In2B2PSb3 (R3m)

In2B2PSb3 was modelled from In2Ga2PSb3 (R3m; itself made from InSb by substitution) by replacing Ga by B.

Method
The geometry is from r2SCAN (our DFT code, 500 eV cutoff) under symmetry constraints. Values from PBEsol (our DFT code) and GAM (VASP) follow a separate relaxation.

Computing times, on virtual CPUs of a shared AMD EPYC server
Method | k-points | One run
r2SCAN (our DFT code) | 9×9×9 | 3 min on 1 CPU
PBEsol (our DFT code) | 9×9×9 | 94 s on 1 CPU
GAM (VASP) | 9×9×9 | not given
HSE06 (our DFT code) | 9×9×9 | 3.9 min on 16 CPUs
One run is the wall time to compute the 8-atom cell from scratch, at fixed geometry with those k-points, plus any analysis of its bands, orbitals and charges, which differs between methods.

A machine-learned potential finds that this structure, once disturbed, distorts and gains at least 28 meV per atom. The formation energy's elemental references include orthorhombic P. GAM is a nonseparable gradient functional of the Minnesota family, made for molecules, including those with transition metals. The density of states is a broadened average over interpolated bands, and can be 20% or more from the value at the Fermi level itself.

Properties
Property | Method and value
Formation energy (eV/atom) | r2SCAN gives 0.187, PBEsol gives 0.275, GAM gives 0.424
Volume per atom (Å³) | r2SCAN gives 23.84, PBEsol gives 23.21, GAM gives 24.62
Bulk modulus (GPa) | PBEsol gives 62
Density of states at E_F (states/eV per atom) | r2SCAN gives 0.14, PBEsol gives 0.21, GAM gives 0.20
Highest phonon at Γ (cm⁻¹) | r2SCAN gives 652, PBEsol gives 654

It has no band gap in r2SCAN. It has none in HSE06 either. The machine-learned potential MACE-MPA-0 has no result, as it relaxes the crystal to another structure.

Stability
At 0 K, r2SCAN finds no imaginary vibration at the zone centre. In r2SCAN it is unstable against its elements.

Structure
The crystal is trigonal (R3m). Its primitive cell in POSCAR format:
In2B2PSb3
1.0
4.0228 0 0
-2.0114 -3.4838 0
0 2.3225 -13.611
P B In Sb
1 2 2 3
Direct
0.0478 0.0955 0.1433
0.9996 0.9992 0.9989
0.2595 0.5191 0.7786
0.7382 0.4763 0.2145
0.5072 0.0143 0.5215
0.8065 0.613 0.4196
0.5759 0.1518 0.7278
0.3154 0.6307 0.9461